V3MoSi3Ge (Pmm2)

This crystal was modelled from Ti3MoSi3Ge (Pm; itself made from TiSi by substitution) by replacing Ti by V.

How was it computed?
r2SCAN: meta-GGA DFT (VASP), gave the structure
PBEsol: plane-wave DFT (GPAW), relaxed for itself
PET-OMat-S: machine-learned potential, relaxed for itself

Computing times, on virtual CPUs of a shared Intel Xeon server
Method | k-points | One run
r2SCAN (VASP) | 8×10×5 | not given
r2SCAN (GPAW) | 8×10×5 | 3.9 min on 8 CPUs
PBEsol (GPAW) | 8×10×5 | 2.5 min on 6 CPUs
rSCAN (VASP) | 8×10×5 | not given
PET-OMat-S | n/a | under 1 s on 1 CPU
One run is the wall time to compute the 8-atom cell from scratch, at fixed geometry with those k-points, plus any analysis of its bands, orbitals and charges, which differs between methods.

A machine-learned potential finds that this structure, once disturbed, distorts and gains at least 66 meV per atom. The density of states is a broadened average over interpolated bands, and can be 20% or more from the value at the Fermi level itself.

Where are the atoms?
data_V3MoSi3Ge
_symmetry_space_group_name_H-M 'Pmm2'
_symmetry_Int_Tables_number 25
_cell_length_a 3.278
_cell_length_b 4.363
_cell_length_c 7.535
_cell_angle_alpha 90
_cell_angle_beta 90
_cell_angle_gamma 90
loop_
_atom_site_label
_atom_site_fract_x
_atom_site_fract_y
_atom_site_fract_z
Si1 0 0 0.7486
Si2 0.5 0.5 0.2572
Si3 0.5 0.5 0.7433
V1 0 0.5 0.5012
V2 0.5 0 0.5061
V3 0.5 0 0.9931
Ge1 0 0 0.2513
Mo1 0 0.5 0.9992

What does the calculation predict?
Property | Method and value
Formation energy (eV/atom) | r2SCAN gives −0.181, PBEsol gives −0.263, PET-OMat-S gives −0.186
Volume per atom (Å³) | r2SCAN gives 13.47, PBEsol gives 13.39, PET-OMat-S gives 13.71
Density of states at E_F (states/eV per atom) | r2SCAN gives 0.68, PBEsol gives 0.72

It has no band gap in r2SCAN, and the states at the Fermi level are mainly V d.

What is known of its stability?
At 0 K, PET-OMat-S finds it unstable, with imaginary vibration at the zone centre (down to 128i cm⁻¹).